Relaxed structures: SrHfO3

A uniaxial stress strained SrHfO3 along [110]. Positive strain is tensile. The atoms and the rest of the lattice relaxed, so that the only stress is the imposed one.

SrHfO3 (I4/mcm), unstable to distortion according to a learned potential, relaxed in HSE06 (VASP):
{"group": "I4/mcm", "cell": {"a": 5.73, "c": 8.254}, "sites": [["Hf", "4c", 0, 0, 0], ["O", "4a", 0, 0, 0.25], ["O", "8h", 0.1989, 0.3011, 0.5], ["Sr", "4b", 0, 0.5, 0.25]]}

SrHfO3 (I4/mcm), unstable to distortion according to a learned potential, relaxed in SCAN+rVV10 (VASP):
{"group": "I4/mcm", "cell": {"a": 5.705, "c": 8.237}, "sites": [["Hf", "4c", 0, 0, 0], ["O", "4a", 0, 0, 0.25], ["O", "8h", 0.1983, 0.3017, 0.5], ["Sr", "4b", 0, 0.5, 0.25]]}

SrHfO3 (I4/mcm), -1.5% uniaxial strain along [110], relaxed in HSE06 (VASP):
{"group": "Fmmm", "cell": {"a": 7.983, "b": 8.12, "c": 8.282}, "sites": [["Hf", "8e", 0.25, 0.25, 0], ["O", "8f", 0.25, 0.25, 0.25], ["O", "8g", 0.1973, 0, 0], ["O", "8h", 0, 0.1955, 0.5], ["Sr", "8i", 0, 0, 0.2509]]}

SrHfO3 (I4/mcm), -1.5% uniaxial strain along [110], relaxed in PBEsol (VASP):
{"group": "Fmmm", "cell": {"a": 7.951, "b": 8.088, "c": 8.277}, "sites": [["Hf", "8e", 0.25, 0.25, 0], ["O", "8f", 0.25, 0.25, 0.25], ["O", "8g", 0.1937, 0, 0], ["O", "8h", 0, 0.1915, 0.5], ["Sr", "8i", 0, 0, 0.2509]]}

SrHfO3 (I4/mcm), -1.5% uniaxial strain along [110], relaxed in r2SCAN (VASP):
{"group": "Fmmm", "cell": {"a": 7.986, "b": 8.124, "c": 8.295}, "sites": [["Hf", "8e", 0.25, 0.25, 0], ["O", "8f", 0.25, 0.25, 0.25], ["O", "8g", 0.197, 0, 0], ["O", "8h", 0, 0.1952, 0.5], ["Sr", "8i", 0, 0, 0.2509]]}

SrHfO3 (I4/mcm), -1.5% uniaxial strain along [110], relaxed in SCAN+rVV10 (VASP):
{"group": "Fmmm", "cell": {"a": 7.947, "b": 8.085, "c": 8.265}, "sites": [["Hf", "8e", 0.25, 0.25, 0], ["O", "8f", 0.25, 0.25, 0.25], ["O", "8g", 0.1967, 0, 0], ["O", "8h", 0, 0.1947, 0.5], ["Sr", "8i", 0, 0, 0.2509]]}

SrHfO3 (I4/mcm), -1.5% uniaxial strain along [110], relaxed in LDA (SIESTA):
{"group": "Fmmm", "cell": {"a": 7.877, "b": 8.013, "c": 8.223}, "sites": [["Hf", "8e", 0.25, 0.25, 0], ["O", "8f", 0.25, 0.25, 0.25], ["O", "8g", 0.1922, 0, 0], ["O", "8h", 0, 0.1898, 0.5], ["Sr", "8i", 0, 0, 0.2509]]}

SrHfO3 (I4/mcm), -0.75% uniaxial strain along [110], relaxed in HSE06 (VASP):
{"group": "Fmmm", "cell": {"a": 8.043, "b": 8.112, "c": 8.268}, "sites": [["Hf", "8e", 0.25, 0.25, 0], ["O", "8f", 0.25, 0.25, 0.25], ["O", "8g", 0.1982, 0, 0], ["O", "8h", 0, 0.1973, 0.5], ["Sr", "8i", 0, 0, 0.2505]]}

SrHfO3 (I4/mcm), -0.75% uniaxial strain along [110], relaxed in PBEsol (VASP):
{"group": "Fmmm", "cell": {"a": 8.011, "b": 8.08, "c": 8.263}, "sites": [["Hf", "8e", 0.25, 0.25, 0], ["O", "8f", 0.25, 0.25, 0.25], ["O", "8g", 0.1944, 0, 0], ["O", "8h", 0, 0.1934, 0.5], ["Sr", "8i", 0, 0, 0.2505]]}

SrHfO3 (I4/mcm), -0.75% uniaxial strain along [110], relaxed in r2SCAN (VASP):
{"group": "Fmmm", "cell": {"a": 8.047, "b": 8.116, "c": 8.281}, "sites": [["Hf", "8e", 0.25, 0.25, 0], ["O", "8f", 0.25, 0.25, 0.25], ["O", "8g", 0.1979, 0, 0], ["O", "8h", 0, 0.197, 0.5], ["Sr", "8i", 0, 0, 0.2505]]}

SrHfO3 (I4/mcm), -0.75% uniaxial strain along [110], relaxed in SCAN+rVV10 (VASP):
{"group": "Fmmm", "cell": {"a": 8.008, "b": 8.077, "c": 8.251}, "sites": [["Hf", "8e", 0.25, 0.25, 0], ["O", "8f", 0.25, 0.25, 0.25], ["O", "8g", 0.1975, 0, 0], ["O", "8h", 0, 0.1966, 0.5], ["Sr", "8i", 0, 0, 0.2504]]}

SrHfO3 (I4/mcm), -0.75% uniaxial strain along [110], relaxed in LDA (SIESTA):
{"group": "Fmmm", "cell": {"a": 7.937, "b": 8.005, "c": 8.209}, "sites": [["Hf", "8e", 0.25, 0.25, 0], ["O", "8f", 0.25, 0.25, 0.25], ["O", "8g", 0.193, 0, 0], ["O", "8h", 0, 0.1918, 0.5], ["Sr", "8i", 0, 0, 0.2505]]}

SrHfO3 (I4/mcm), +0.75% uniaxial strain along [110], relaxed in HSE06 (VASP):
{"group": "Fmmm", "cell": {"a": 8.096, "b": 8.165, "c": 8.241}, "sites": [["Hf", "8e", 0.25, 0.25, 0], ["O", "8f", 0.25, 0.25, 0.25], ["O", "8g", 0.2005, 0, 0.5], ["O", "8h", 0, 0.1997, 0], ["Sr", "8i", 0, 0, 0.2495]]}

SrHfO3 (I4/mcm), +0.75% uniaxial strain along [110], relaxed in PBEsol (VASP):
{"group": "Fmmm", "cell": {"a": 8.064, "b": 8.132, "c": 8.237}, "sites": [["Hf", "8e", 0.25, 0.25, 0], ["O", "8f", 0.25, 0.25, 0.25], ["O", "8g", 0.1967, 0, 0.5], ["O", "8h", 0, 0.1957, 0], ["Sr", "8i", 0, 0, 0.2495]]}

SrHfO3 (I4/mcm), +0.75% uniaxial strain along [110], relaxed in r2SCAN (VASP):
{"group": "Fmmm", "cell": {"a": 8.1, "b": 8.169, "c": 8.254}, "sites": [["Hf", "8e", 0.25, 0.25, 0], ["O", "8f", 0.25, 0.25, 0.25], ["O", "8g", 0.2003, 0, 0.5], ["O", "8h", 0, 0.1994, 0], ["Sr", "8i", 0, 0, 0.2495]]}

SrHfO3 (I4/mcm), +0.75% uniaxial strain along [110], relaxed in SCAN+rVV10 (VASP):
{"group": "Fmmm", "cell": {"a": 8.061, "b": 8.129, "c": 8.223}, "sites": [["Hf", "8e", 0.25, 0.25, 0], ["O", "8f", 0.25, 0.25, 0.25], ["O", "8g", 0.1999, 0, 0.5], ["O", "8h", 0, 0.1991, 0], ["Sr", "8i", 0, 0, 0.2496]]}

SrHfO3 (I4/mcm), +0.75% uniaxial strain along [110], relaxed in LDA (SIESTA):
{"group": "Fmmm", "cell": {"a": 7.989, "b": 8.057, "c": 8.182}, "sites": [["Hf", "8e", 0.25, 0.25, 0], ["O", "8f", 0.25, 0.25, 0.25], ["O", "8g", 0.1954, 0, 0.5], ["O", "8h", 0, 0.1943, 0], ["Sr", "8i", 0, 0, 0.2495]]}

SrHfO3 (I4/mcm), +1.5% uniaxial strain along [110], relaxed in HSE06 (VASP):
{"group": "Fmmm", "cell": {"a": 8.088, "b": 8.226, "c": 8.228}, "sites": [["Hf", "8e", 0.25, 0.25, 0], ["O", "8f", 0.25, 0.25, 0.25], ["O", "8g", 0.2019, 0, 0.5], ["O", "8h", 0, 0.2003, 0], ["Sr", "8i", 0, 0, 0.249]]}

SrHfO3 (I4/mcm), +1.5% uniaxial strain along [110], relaxed in PBEsol (VASP):
{"group": "Fmmm", "cell": {"a": 8.055, "b": 8.193, "c": 8.224}, "sites": [["Hf", "8e", 0.25, 0.25, 0], ["O", "8f", 0.25, 0.25, 0.25], ["O", "8g", 0.1981, 0, 0.5], ["O", "8h", 0, 0.1963, 0], ["Sr", "8i", 0, 0, 0.249]]}

SrHfO3 (I4/mcm), +1.5% uniaxial strain along [110], relaxed in r2SCAN (VASP):
{"group": "Fmmm", "cell": {"a": 8.092, "b": 8.229, "c": 8.24}, "sites": [["Hf", "8e", 0.25, 0.25, 0], ["O", "8f", 0.25, 0.25, 0.25], ["O", "8g", 0.2017, 0, 0.5], ["O", "8h", 0, 0.2001, 0], ["Sr", "8i", 0, 0, 0.249]]}

SrHfO3 (I4/mcm), +1.5% uniaxial strain along [110], relaxed in SCAN+rVV10 (VASP):
{"group": "Fmmm", "cell": {"a": 8.054, "b": 8.19, "c": 8.21}, "sites": [["Hf", "8e", 0.25, 0.25, 0], ["O", "8f", 0.25, 0.25, 0.25], ["O", "8g", 0.2014, 0, 0.5], ["O", "8h", 0, 0.1998, 0], ["Sr", "8i", 0, 0, 0.2491]]}

SrHfO3 (I4/mcm), +1.5% uniaxial strain along [110], relaxed in LDA (SIESTA):
{"group": "Fmmm", "cell": {"a": 7.981, "b": 8.117, "c": 8.17}, "sites": [["Hf", "8e", 0.25, 0.25, 0], ["O", "8f", 0.25, 0.25, 0.25], ["O", "8g", 0.197, 0, 0.5], ["O", "8h", 0, 0.1948, 0], ["Sr", "8i", 0, 0, 0.249]]}

SrHfO3 (I4/mcm), +1.5% uniaxial strain along [110], other dimensions held, relaxed in HSE06 (VASP):
{"group": "Fmmm", "cell": {"a": 8.104, "b": 8.226, "c": 8.254}, "sites": [["Hf", "8e", 0.25, 0.25, 0], ["O", "8f", 0.25, 0.25, 0.25], ["O", "8g", 0.2021, 0, 0.5], ["O", "8h", 0, 0.2008, 0], ["Sr", "8i", 0, 0, 0.2491]]}

SrHfO3 (I4/mcm), +1.5% uniaxial strain along [110], other dimensions held, relaxed in PBEsol (VASP):
{"group": "Fmmm", "cell": {"a": 8.072, "b": 8.193, "c": 8.25}, "sites": [["Hf", "8e", 0.25, 0.25, 0], ["O", "8f", 0.25, 0.25, 0.25], ["O", "8g", 0.1982, 0, 0.5], ["O", "8h", 0, 0.1966, 0], ["Sr", "8i", 0, 0, 0.2492]]}

SrHfO3 (I4/mcm), +1.5% uniaxial strain along [110], other dimensions held, relaxed in r2SCAN (VASP):
{"group": "Fmmm", "cell": {"a": 8.108, "b": 8.229, "c": 8.267}, "sites": [["Hf", "8e", 0.25, 0.25, 0], ["O", "8f", 0.25, 0.25, 0.25], ["O", "8g", 0.2019, 0, 0.5], ["O", "8h", 0, 0.2004, 0], ["Sr", "8i", 0, 0, 0.2491]]}

SrHfO3 (I4/mcm), +1.5% uniaxial strain along [110], other dimensions held, relaxed in SCAN+rVV10 (VASP):
{"group": "Fmmm", "cell": {"a": 8.069, "b": 8.19, "c": 8.237}, "sites": [["Hf", "8e", 0.25, 0.25, 0], ["O", "8f", 0.25, 0.25, 0.25], ["O", "8g", 0.2015, 0, 0.5], ["O", "8h", 0, 0.2001, 0], ["Sr", "8i", 0, 0, 0.2493]]}

SrHfO3 (I4/mcm), +1.5% uniaxial strain along [110], other dimensions held, relaxed in LDA (SIESTA):
{"group": "Fmmm", "cell": {"a": 7.997, "b": 8.117, "c": 8.195}, "sites": [["Hf", "8e", 0.25, 0.25, 0], ["O", "8f", 0.25, 0.25, 0.25], ["O", "8g", 0.1971, 0, 0.5], ["O", "8h", 0, 0.1952, 0], ["Sr", "8i", 0, 0, 0.2491]]}
